Relaxed structures: TaNb2SiC4

The Nb and Ta atoms of TaNb2SiC4 were arranged in different patterns on the sites that they share. All patterns used one cell of 16 atoms with 6 of these sites, and the atoms and the lattice relaxed.

TaNb2SiC4 (P3m1), P3m1 order with 40% unlike pairs, relaxed in r2SCAN (VASP):
{"group": "P3m1", "cell": {"a": 3.296, "c": 11.232}, "sites": [["C", "1a", 0, 0, 0.5165], ["C", "1a", 0, 0, 0.9992], ["C", "1b", "1/3", "2/3", 0.2553], ["C", "1c", "2/3", "1/3", 0.7365], ["Nb", "1b", "1/3", "2/3", 0.4391], ["Nb", "1c", "2/3", "1/3", 0.9311], ["Si", "1a", 0, 0, 0.6882], ["Ta", "1a", 0, 0, 0.186]]}

TaNb2SiC4 (P3m1), P3m1 order with 40% unlike pairs, relaxed in PBEsol (GPAW):
{"group": "P3m1", "cell": {"a": 3.274, "c": 11.175}, "sites": [["C", "1a", 0, 0, 0.001], ["C", "1a", 0, 0, 0.4838], ["C", "1b", "1/3", "2/3", 0.7446], ["C", "1c", "2/3", "1/3", 0.2627], ["Nb", "1b", "1/3", "2/3", 0.5615], ["Nb", "1c", "2/3", "1/3", 0.0693], ["Si", "1a", 0, 0, 0.3108], ["Ta", "1a", 0, 0, 0.8143]]}

TaNb2SiC4 (P3m1), P3m1 order with 30% unlike pairs, relaxed in r2SCAN (VASP):
{"group": "P3m1", "cell": {"a": 3.298, "c": 22.449}, "sites": [["C", "1a", 0, 0, 0.2583], ["C", "1a", 0, 0, 0.4996], ["C", "1a", 0, 0, 0.7585], ["C", "1a", 0, 0, 0.9981], ["C", "1b", "1/3", "2/3", 0.1282], ["C", "1b", "1/3", "2/3", 0.6277], ["C", "1c", "2/3", "1/3", 0.3684], ["C", "1c", "2/3", "1/3", 0.8688], ["Nb", "1a", 0, 0, 0.093], ["Nb", "1b", "1/3", "2/3", 0.2195], ["Nb", "1b", "1/3", "2/3", 0.7197], ["Nb", "1c", "2/3", "1/3", 0.4657], ["Si", "1a", 0, 0, 0.3442], ["Si", "1a", 0, 0, 0.844], ["Ta", "1a", 0, 0, 0.5931], ["Ta", "1c", "2/3", "1/3", 0.9653]]}

TaNb2SiC4 (P3m1), P3m1 order with 30% unlike pairs, relaxed in PBEsol (GPAW):
{"group": "P3m1", "cell": {"a": 3.276, "c": 22.334}, "sites": [["C", "1a", 0, 0, 0.2579], ["C", "1a", 0, 0, 0.4994], ["C", "1a", 0, 0, 0.7582], ["C", "1a", 0, 0, 0.9991], ["C", "1b", "1/3", "2/3", 0.1278], ["C", "1b", "1/3", "2/3", 0.6277], ["C", "1c", "2/3", "1/3", 0.3686], ["C", "1c", "2/3", "1/3", 0.869], ["Nb", "1a", 0, 0, 0.0934], ["Nb", "1b", "1/3", "2/3", 0.219], ["Nb", "1b", "1/3", "2/3", 0.7192], ["Nb", "1c", "2/3", "1/3", 0.4653], ["Si", "1a", 0, 0, 0.3445], ["Si", "1a", 0, 0, 0.8444], ["Ta", "1a", 0, 0, 0.5929], ["Ta", "1c", "2/3", "1/3", 0.9653]]}

TaNb2SiC4 (P3m1), P3m1 order with 20% unlike pairs, relaxed in r2SCAN (VASP):
{"group": "P3m1", "cell": {"a": 3.295, "c": 11.24}, "sites": [["C", "1a", 0, 0, 0.0016], ["C", "1a", 0, 0, 0.4843], ["C", "1b", "1/3", "2/3", 0.7426], ["C", "1c", "2/3", "1/3", 0.2642], ["Nb", "1a", 0, 0, 0.8138], ["Nb", "1c", "2/3", "1/3", 0.0689], ["Si", "1a", 0, 0, 0.3115], ["Ta", "1b", "1/3", "2/3", 0.5611]]}

TaNb2SiC4 (P3m1), P3m1 order with 20% unlike pairs, relaxed in PBEsol (GPAW):
{"group": "P3m1", "cell": {"a": 3.273, "c": 11.182}, "sites": [["C", "1a", 0, 0, 0.0011], ["C", "1a", 0, 0, 0.4841], ["C", "1b", "1/3", "2/3", 0.7444], ["C", "1c", "2/3", "1/3", 0.2631], ["Nb", "1a", 0, 0, 0.8139], ["Nb", "1c", "2/3", "1/3", 0.0691], ["Si", "1a", 0, 0, 0.3102], ["Ta", "1b", "1/3", "2/3", 0.5622]]}

TaNb2SiC4 (P3m1), P3m1 order with 10% unlike pairs, relaxed in r2SCAN (VASP):
{"group": "P3m1", "cell": {"a": 3.296, "c": 22.471}, "sites": [["C", "1a", 0, 0, 0.2584], ["C", "1a", 0, 0, 0.4995], ["C", "1a", 0, 0, 0.7577], ["C", "1a", 0, 0, 0.9992], ["C", "1b", "1/3", "2/3", 0.1284], ["C", "1b", "1/3", "2/3", 0.628], ["C", "1c", "2/3", "1/3", 0.3683], ["C", "1c", "2/3", "1/3", 0.8679], ["Nb", "1a", 0, 0, 0.0934], ["Nb", "1b", "1/3", "2/3", 0.2195], ["Nb", "1c", "2/3", "1/3", 0.4656], ["Nb", "1c", "2/3", "1/3", 0.9656], ["Si", "1a", 0, 0, 0.3441], ["Si", "1a", 0, 0, 0.8443], ["Ta", "1a", 0, 0, 0.5927], ["Ta", "1b", "1/3", "2/3", 0.7195]]}

TaNb2SiC4 (P3m1), P3m1 order with 10% unlike pairs, relaxed in PBEsol (GPAW):
{"group": "P3m1", "cell": {"a": 3.274, "c": 22.358}, "sites": [["C", "1a", 0, 0, 0.2579], ["C", "1a", 0, 0, 0.4991], ["C", "1a", 0, 0, 0.7582], ["C", "1a", 0, 0, 0.9998], ["C", "1b", "1/3", "2/3", 0.1278], ["C", "1b", "1/3", "2/3", 0.6277], ["C", "1c", "2/3", "1/3", 0.3684], ["C", "1c", "2/3", "1/3", 0.8687], ["Nb", "1a", 0, 0, 0.0935], ["Nb", "1b", "1/3", "2/3", 0.2189], ["Nb", "1c", "2/3", "1/3", 0.4651], ["Nb", "1c", "2/3", "1/3", 0.9658], ["Si", "1a", 0, 0, 0.3443], ["Si", "1a", 0, 0, 0.8452], ["Ta", "1a", 0, 0, 0.5924], ["Ta", "1b", "1/3", "2/3", 0.7193]]}
